Relaxed structures: HfNb3V2N6

In HfNb3V2N6, one Hf atom in 4 was replaced by Ti, Zr or Pb. All runs used one cell of 48 atoms, in which the atoms and the lattice relaxed.

HfNb3V2N6 (P3m1), relaxed in PBEsol:
{"group": "P3m1", "cell": {"a": 2.923, "c": 16.093}, "sites": [["Hf", "1b", "1/3", "2/3", 0.5893], ["N", "1a", 0, 0, 0.0031], ["N", "1a", 0, 0, 0.158], ["N", "1a", 0, 0, 0.3298], ["N", "1a", 0, 0, 0.4996], ["N", "1a", 0, 0, 0.6781], ["N", "1a", 0, 0, 0.8316], ["Nb", "1b", "1/3", "2/3", 0.2435], ["Nb", "1b", "1/3", "2/3", 0.9172], ["Nb", "1c", "2/3", "1/3", 0.4161], ["V", "1c", "2/3", "1/3", 0.0803], ["V", "1c", "2/3", "1/3", 0.7534]]}

HfNb3V2N6 (P3m1), relaxed in HSE03:
{"group": "P3m1", "cell": {"a": 2.921, "c": 16.171}, "sites": [["Hf", "1b", "1/3", "2/3", 0.5892], ["N", "1a", 0, 0, 0.0029], ["N", "1a", 0, 0, 0.1584], ["N", "1a", 0, 0, 0.3302], ["N", "1a", 0, 0, 0.4996], ["N", "1a", 0, 0, 0.678], ["N", "1a", 0, 0, 0.8311], ["Nb", "1b", "1/3", "2/3", 0.2438], ["Nb", "1b", "1/3", "2/3", 0.9171], ["Nb", "1c", "2/3", "1/3", 0.4163], ["V", "1c", "2/3", "1/3", 0.0805], ["V", "1c", "2/3", "1/3", 0.753]]}

HfNb3V2N6 (P3m1), relaxed in HSE06:
{"group": "P3m1", "cell": {"a": 2.918, "c": 16.177}, "sites": [["Hf", "1c", "2/3", "1/3", 0.4109], ["N", "1b", "1/3", "2/3", 0.1692], ["N", "1b", "1/3", "2/3", 0.322], ["N", "1b", "1/3", "2/3", 0.5004], ["N", "1b", "1/3", "2/3", 0.6697], ["N", "1b", "1/3", "2/3", 0.8416], ["N", "1b", "1/3", "2/3", 0.997], ["Nb", "1a", 0, 0, 0.5836], ["Nb", "1c", "2/3", "1/3", 0.083], ["Nb", "1c", "2/3", "1/3", 0.7561], ["V", "1a", 0, 0, 0.2472], ["V", "1a", 0, 0, 0.9195]]}

Ti substituting for Hf in HfNb3V2N6 (P3m1), 1 in 4, relaxed in r2SCAN:
{"group": "P3m1", "cell": {"a": 5.856, "c": 16.224}, "sites": [["Hf", "3d", 0.5006, 0.0012, 0.4105], ["N", "1b", "1/3", "2/3", 0.1697], ["N", "1b", "1/3", "2/3", 0.3232], ["N", "1b", "1/3", "2/3", 0.4989], ["N", "1b", "1/3", "2/3", 0.669], ["N", "1b", "1/3", "2/3", 0.8416], ["N", "1b", "1/3", "2/3", 0.9973], ["N", "3d", 0.3278, 0.1639, 0.3243], ["N", "3d", 0.3294, 0.1647, 0.498], ["N", "3d", 0.3333, 0.1667, 0.9973], ["N", "3d", 0.3333, 0.1667, 0.8416], ["N", "3d", 0.3334, 0.1667, 0.17], ["N", "3d", 0.3335, 0.1667, 0.6688], ["Nb", "1a", 0, 0, 0.0837], ["Nb", "1a", 0, 0, 0.7556], ["Nb", "1c", "2/3", "1/3", 0.5821], ["Nb", "3d", 0.0001, 0.5, 0.7556], ["Nb", "3d", 0.0001, 0.5001, 0.0837], ["Nb", "3d", 0.1663, 0.3326, 0.5821], ["Ti", "1a", 0, 0, 0.411], ["V", "1c", "2/3", "1/3", 0.2479], ["V", "1c", "2/3", "1/3", 0.9197], ["V", "3d", 0.1657, 0.3314, 0.2485], ["V", "3d", 0.1667, 0.3334, 0.9197]]}

Ti substituting for Hf in HfNb3V2N6 (P3m1), 1 in 4, relaxed in PBEsol:
{"group": "P3m1", "cell": {"a": 5.83, "c": 16.052}, "sites": [["Hf", "3d", 0.5004, 0.0008, 0.4105], ["N", "1b", "1/3", "2/3", 0.1692], ["N", "1b", "1/3", "2/3", 0.3224], ["N", "1b", "1/3", "2/3", 0.4995], ["N", "1b", "1/3", "2/3", 0.6694], ["N", "1b", "1/3", "2/3", 0.8418], ["N", "1b", "1/3", "2/3", 0.9971], ["N", "3d", 0.3269, 0.1634, 0.3239], ["N", "3d", 0.3287, 0.1644, 0.4983], ["N", "3d", 0.3333, 0.1666, 0.9972], ["N", "3d", 0.3333, 0.1667, 0.8418], ["N", "3d", 0.3336, 0.1668, 0.1696], ["N", "3d", 0.3336, 0.1668, 0.6692], ["Nb", "1a", 0, 0, 0.0835], ["Nb", "1a", 0, 0, 0.7558], ["Nb", "1c", "2/3", "1/3", 0.5823], ["Nb", "3d", 0, 0.5, 0.7559], ["Nb", "3d", 0.0001, 0.5, 0.0835], ["Nb", "3d", 0.1663, 0.3326, 0.5826], ["Ti", "1a", 0, 0, 0.4112], ["V", "1c", "2/3", "1/3", 0.2477], ["V", "1c", "2/3", "1/3", 0.9197], ["V", "3d", 0.1658, 0.3315, 0.248], ["V", "3d", 0.1667, 0.3334, 0.9197]]}

Ti substituting for Hf in HfNb3V2N6 (P3m1), 1 in 4, relaxed in HSE06:
{"group": "P3m1", "cell": {"a": 5.818, "c": 16.134}, "sites": [["Hf", "3d", 0.5004, 0.0008, 0.4107], ["N", "1b", "1/3", "2/3", 0.1698], ["N", "1b", "1/3", "2/3", 0.3226], ["N", "1b", "1/3", "2/3", 0.4994], ["N", "1b", "1/3", "2/3", 0.6689], ["N", "1b", "1/3", "2/3", 0.8414], ["N", "1b", "1/3", "2/3", 0.9972], ["N", "3d", 0.3267, 0.1634, 0.324], ["N", "3d", 0.3288, 0.1644, 0.4983], ["N", "3d", 0.3333, 0.1667, 0.9972], ["N", "3d", 0.3333, 0.1667, 0.8414], ["N", "3d", 0.3334, 0.1667, 0.1703], ["N", "3d", 0.3335, 0.1668, 0.6687], ["Nb", "1a", 0, 0, 0.0837], ["Nb", "1a", 0, 0, 0.7554], ["Nb", "1c", "2/3", "1/3", 0.5821], ["Nb", "3d", 0.0001, 0.5, 0.7554], ["Nb", "3d", 0.0001, 0.5001, 0.0837], ["Nb", "3d", 0.1663, 0.3325, 0.5823], ["Ti", "1a", 0, 0, 0.4116], ["V", "1c", "2/3", "1/3", 0.2482], ["V", "1c", "2/3", "1/3", 0.9195], ["V", "3d", 0.1656, 0.3311, 0.2486], ["V", "3d", 0.1667, 0.3334, 0.9195]]}

Zr substituting for Hf in HfNb3V2N6 (P3m1), 1 in 4, relaxed in r2SCAN:
{"group": "P3m1", "cell": {"a": 5.876, "c": 16.276}, "sites": [["Hf", "3d", 0.5001, 0.0002, 0.4107], ["N", "1b", "1/3", "2/3", 0.1689], ["N", "1b", "1/3", "2/3", 0.3226], ["N", "1b", "1/3", "2/3", 0.4999], ["N", "1b", "1/3", "2/3", 0.6698], ["N", "1b", "1/3", "2/3", 0.8418], ["N", "1b", "1/3", "2/3", 0.9971], ["N", "3d", 0.3331, 0.1665, 0.67], ["N", "3d", 0.3331, 0.1666, 0.1686], ["N", "3d", 0.3334, 0.1667, 0.8418], ["N", "3d", 0.3334, 0.1667, 0.997], ["N", "3d", 0.3359, 0.1679, 0.5005], ["N", "3d", 0.3364, 0.1682, 0.3218], ["Nb", "1a", 0, 0, 0.0829], ["Nb", "1a", 0, 0, 0.7564], ["Nb", "1c", "2/3", "1/3", 0.584], ["Nb", "3d", 0, 0.5, 0.0829], ["Nb", "3d", 0, 0.5, 0.7564], ["Nb", "3d", 0.1666, 0.3333, 0.5835], ["V", "1c", "2/3", "1/3", 0.2466], ["V", "1c", "2/3", "1/3", 0.9197], ["V", "3d", 0.1667, 0.3334, 0.9197], ["V", "3d", 0.1667, 0.3334, 0.2471], ["Zr", "1a", 0, 0, 0.4106]]}

Zr substituting for Hf in HfNb3V2N6 (P3m1), 1 in 4, relaxed in PBEsol:
{"group": "P3m1", "cell": {"a": 5.849, "c": 16.099}, "sites": [["Hf", "3d", 0.5001, 0.0002, 0.4107], ["N", "1b", "1/3", "2/3", 0.1684], ["N", "1b", "1/3", "2/3", 0.3219], ["N", "1b", "1/3", "2/3", 0.5004], ["N", "1b", "1/3", "2/3", 0.6703], ["N", "1b", "1/3", "2/3", 0.8421], ["N", "1b", "1/3", "2/3", 0.9969], ["N", "3d", 0.333, 0.1665, 0.6704], ["N", "3d", 0.3331, 0.1665, 0.1681], ["N", "3d", 0.3334, 0.1667, 0.8421], ["N", "3d", 0.3334, 0.1667, 0.9969], ["N", "3d", 0.3356, 0.1678, 0.5009], ["N", "3d", 0.336, 0.168, 0.3213], ["Nb", "1a", 0, 0, 0.0826], ["Nb", "1a", 0, 0, 0.7566], ["Nb", "1c", "2/3", "1/3", 0.5843], ["Nb", "3d", 0, 0.5, 0.0827], ["Nb", "3d", 0, 0.5, 0.7566], ["Nb", "3d", 0.1666, 0.3333, 0.5839], ["V", "1c", "2/3", "1/3", 0.2461], ["V", "1c", "2/3", "1/3", 0.9197], ["V", "3d", 0.1667, 0.3334, 0.9197], ["V", "3d", 0.1667, 0.3334, 0.2467], ["Zr", "1a", 0, 0, 0.4106]]}

Zr substituting for Hf in HfNb3V2N6 (P3m1), 1 in 4, relaxed in HSE06:
{"group": "P3m1", "cell": {"a": 5.838, "c": 16.181}, "sites": [["Hf", "3d", 0.5001, 0.0001, 0.4109], ["N", "1b", "1/3", "2/3", 0.1692], ["N", "1b", "1/3", "2/3", 0.3222], ["N", "1b", "1/3", "2/3", 0.5003], ["N", "1b", "1/3", "2/3", 0.6697], ["N", "1b", "1/3", "2/3", 0.8416], ["N", "1b", "1/3", "2/3", 0.997], ["N", "3d", 0.3331, 0.1666, 0.6698], ["N", "3d", 0.3331, 0.1666, 0.169], ["N", "3d", 0.3334, 0.1667, 0.8416], ["N", "3d", 0.3334, 0.1667, 0.997], ["N", "3d", 0.3353, 0.1677, 0.5008], ["N", "3d", 0.3358, 0.1679, 0.3216], ["Nb", "1a", 0, 0, 0.0829], ["Nb", "1a", 0, 0, 0.7561], ["Nb", "1c", "2/3", "1/3", 0.5839], ["Nb", "3d", 0, 0.5, 0.0829], ["Nb", "3d", 0, 0.5, 0.7561], ["Nb", "3d", 0.1666, 0.3332, 0.5836], ["V", "1c", "2/3", "1/3", 0.2467], ["V", "1c", "2/3", "1/3", 0.9195], ["V", "3d", 0.1667, 0.3334, 0.2472], ["V", "3d", 0.1667, 0.3334, 0.9195], ["Zr", "1a", 0, 0, 0.4108]]}

Pb substituting for Hf in HfNb3V2N6 (P3m1), 1 in 4, relaxed in r2SCAN:
{"group": "P3m1", "cell": {"a": 5.886, "c": 16.427}, "sites": [["Hf", "3d", 0.5026, 0.0051, 0.4115], ["N", "1b", "1/3", "2/3", 0.167], ["N", "1b", "1/3", "2/3", 0.3223], ["N", "1b", "1/3", "2/3", 0.5003], ["N", "1b", "1/3", "2/3", 0.6723], ["N", "1b", "1/3", "2/3", 0.8426], ["N", "1b", "1/3", "2/3", 0.9964], ["N", "3d", 0.3305, 0.1652, 0.6735], ["N", "3d", 0.3316, 0.1658, 0.1651], ["N", "3d", 0.3334, 0.1667, 0.9962], ["N", "3d", 0.3335, 0.1667, 0.8426], ["N", "3d", 0.3503, 0.1752, 0.5078], ["N", "3d", 0.3553, 0.1776, 0.3145], ["Nb", "1a", 0, 0, 0.081], ["Nb", "1a", 0, 0, 0.7581], ["Nb", "1c", "2/3", "1/3", 0.5901], ["Nb", "3d", 0.0001, 0.5001, 0.758], ["Nb", "3d", 0.1671, 0.3341, 0.5864], ["Nb", "3d", 0.5001, 0.0002, 0.0811], ["Pb", "1a", 0, 0, 0.4087], ["V", "1c", "2/3", "1/3", 0.2408], ["V", "1c", "2/3", "1/3", 0.9195], ["V", "3d", 0.167, 0.3339, 0.9196], ["V", "3d", 0.1684, 0.3367, 0.2437]]}

Pb substituting for Hf in HfNb3V2N6 (P3m1), 1 in 4, relaxed in PBEsol:
{"group": "P3m1", "cell": {"a": 5.859, "c": 16.259}, "sites": [["Hf", "3d", 0.5021, 0.0043, 0.4115], ["N", "1b", "1/3", "2/3", 0.1666], ["N", "1b", "1/3", "2/3", 0.3215], ["N", "1b", "1/3", "2/3", 0.501], ["N", "1b", "1/3", "2/3", 0.6727], ["N", "1b", "1/3", "2/3", 0.8428], ["N", "1b", "1/3", "2/3", 0.9962], ["N", "3d", 0.3298, 0.1649, 0.674], ["N", "3d", 0.3308, 0.1654, 0.1647], ["N", "3d", 0.3335, 0.1668, 0.8429], ["N", "3d", 0.3336, 0.1668, 0.996], ["N", "3d", 0.3504, 0.1752, 0.5084], ["N", "3d", 0.3556, 0.1778, 0.3139], ["Nb", "1a", 0, 0, 0.0805], ["Nb", "1a", 0, 0, 0.7586], ["Nb", "1c", "2/3", "1/3", 0.5912], ["Nb", "3d", 0.0001, 0.5001, 0.7584], ["Nb", "3d", 0.1671, 0.3341, 0.5869], ["Nb", "3d", 0.5, 0, 0.0808], ["Pb", "1a", 0, 0, 0.4087], ["V", "1c", "2/3", "1/3", 0.2395], ["V", "1c", "2/3", "1/3", 0.9196], ["V", "3d", 0.167, 0.334, 0.9196], ["V", "3d", 0.1682, 0.3364, 0.2433]]}

Pb substituting for Hf in HfNb3V2N6 (P3m1), 1 in 4, relaxed in HSE03:
{"group": "P3m1", "cell": {"a": 5.855, "c": 16.328}, "sites": [["Hf", "3d", 0.5024, 0.0047, 0.4117], ["N", "1b", "1/3", "2/3", 0.1671], ["N", "1b", "1/3", "2/3", 0.3219], ["N", "1b", "1/3", "2/3", 0.5009], ["N", "1b", "1/3", "2/3", 0.6723], ["N", "1b", "1/3", "2/3", 0.8425], ["N", "1b", "1/3", "2/3", 0.9963], ["N", "3d", 0.3305, 0.1653, 0.6736], ["N", "3d", 0.3318, 0.1659, 0.165], ["N", "3d", 0.3334, 0.1667, 0.8425], ["N", "3d", 0.3335, 0.1668, 0.9961], ["N", "3d", 0.3497, 0.1749, 0.5083], ["N", "3d", 0.3556, 0.1778, 0.3142], ["Nb", "1a", 0, 0, 0.0809], ["Nb", "1a", 0, 0, 0.758], ["Nb", "1c", "2/3", "1/3", 0.5903], ["Nb", "3d", 0.0001, 0.5, 0.758], ["Nb", "3d", 0.167, 0.334, 0.5867], ["Nb", "3d", 0.5001, 0.0003, 0.0811], ["Pb", "1a", 0, 0, 0.4084], ["V", "1c", "2/3", "1/3", 0.2409], ["V", "1c", "2/3", "1/3", 0.9194], ["V", "3d", 0.1669, 0.3339, 0.9195], ["V", "3d", 0.1687, 0.3374, 0.2436]]}

Pb substituting for Hf in HfNb3V2N6 (P3m1), 1 in 4, relaxed in HSE06:
{"group": "P3m1", "cell": {"a": 5.848, "c": 16.334}, "sites": [["Hf", "3d", 0.5025, 0.0049, 0.4118], ["N", "1b", "1/3", "2/3", 0.1674], ["N", "1b", "1/3", "2/3", 0.3221], ["N", "1b", "1/3", "2/3", 0.5007], ["N", "1b", "1/3", "2/3", 0.6721], ["N", "1b", "1/3", "2/3", 0.8426], ["N", "1b", "1/3", "2/3", 0.9962], ["N", "3d", 0.3306, 0.1653, 0.6734], ["N", "3d", 0.3319, 0.166, 0.1652], ["N", "3d", 0.3334, 0.1667, 0.8425], ["N", "3d", 0.3335, 0.1667, 0.996], ["N", "3d", 0.3496, 0.1748, 0.508], ["N", "3d", 0.3555, 0.1778, 0.3144], ["Nb", "1a", 0, 0, 0.0811], ["Nb", "1a", 0, 0, 0.7579], ["Nb", "1c", "2/3", "1/3", 0.5901], ["Nb", "3d", 0.0001, 0.5, 0.7578], ["Nb", "3d", 0.167, 0.334, 0.5865], ["Nb", "3d", 0.5002, 0.0003, 0.0812], ["Pb", "1a", 0, 0, 0.4083], ["V", "1c", "2/3", "1/3", 0.2412], ["V", "1c", "2/3", "1/3", 0.9194], ["V", "3d", 0.1669, 0.3338, 0.9195], ["V", "3d", 0.1687, 0.3375, 0.2439]]}
